Relaxed structures: Ca6Mg5Al

In Ca6Mg5Al, one Mg atom in 10 (site 1 of 3) was replaced by Mn, Zn or Sn. All runs used one cell of 24 atoms, in which the atoms and the lattice relaxed.

Ca6Mg5Al (C2/m), relaxed in PBEsol:
{"group": "C2/m", "cell": {"a": 9.524, "b": 16.4, "c": 5.456, "beta": 124.91}, "sites": [["Al", "2b", 0, 0.5, 0], ["Ca", "4i", 0.2364, 0.5, 0.7366], ["Ca", "8j", 0.243, 0.3384, 0.243], ["Mg", "2c", 0, 0, 0.5], ["Mg", "4g", 0, 0.1657, 0], ["Mg", "4h", 0, 0.3269, 0.5]]}

Mn substituting for Mg (site 1 of 3) in Ca6Mg5Al (C2/m), 1 in 10, spin-polarized, relaxed in PBEsol:
{"group": "C2/m", "cell": {"a": 9.426, "b": 16.393, "c": 9.43, "beta": 109.28}, "sites": [["Al", "4i", 0.2494, 0.5, 0.252], ["Ca", "4i", 0.1169, 0, 0.3731], ["Ca", "4i", 0.1263, 0.5, 0.8843], ["Ca", "8j", 0.1248, 0.1575, 0.8742], ["Ca", "8j", 0.1287, 0.3384, 0.372], ["Mg", "2d", 0, 0.5, 0.5], ["Mg", "4g", 0, 0.327, 0], ["Mg", "4h", 0, 0.172, 0.5], ["Mg", "8j", 0.2491, 0.3329, 0.7515], ["Mn", "2a", 0, 0, 0]]}

Zn substituting for Mg (site 1 of 3) in Ca6Mg5Al (C2/m), 1 in 10, relaxed in PBEsol:
{"group": "C2/m", "cell": {"a": 9.437, "b": 16.358, "c": 9.427, "beta": 109.53}, "sites": [["Al", "4i", 0.2461, 0, 0.7561], ["Ca", "4i", 0.1162, 0.5, 0.869], ["Ca", "4i", 0.1296, 0, 0.3855], ["Ca", "8j", 0.1236, 0.3447, 0.3759], ["Ca", "8j", 0.1287, 0.1612, 0.8717], ["Mg", "2a", 0, 0, 0], ["Mg", "4g", 0, 0.3282, 0], ["Mg", "4h", 0, 0.1735, 0.5], ["Mg", "8j", 0.2448, 0.1704, 0.2483], ["Zn", "2d", 0, 0.5, 0.5]]}

Sn substituting for Mg (site 1 of 3) in Ca6Mg5Al (C2/m), 1 in 10, relaxed in PBEsol:
{"group": "C2/m", "cell": {"a": 9.487, "b": 16.35, "c": 9.479, "beta": 110.14}, "sites": [["Al", "4i", 0.2451, 0.5, 0.2604], ["Ca", "4i", 0.1164, 0, 0.3726], ["Ca", "4i", 0.1252, 0.5, 0.8854], ["Ca", "8j", 0.1268, 0.1577, 0.8744], ["Ca", "8j", 0.1276, 0.3383, 0.3714], ["Mg", "2d", 0, 0.5, 0.5], ["Mg", "4g", 0, 0.3255, 0], ["Mg", "4h", 0, 0.1704, 0.5], ["Mg", "8j", 0.2464, 0.3305, 0.7481], ["Sn", "2a", 0, 0, 0]]}
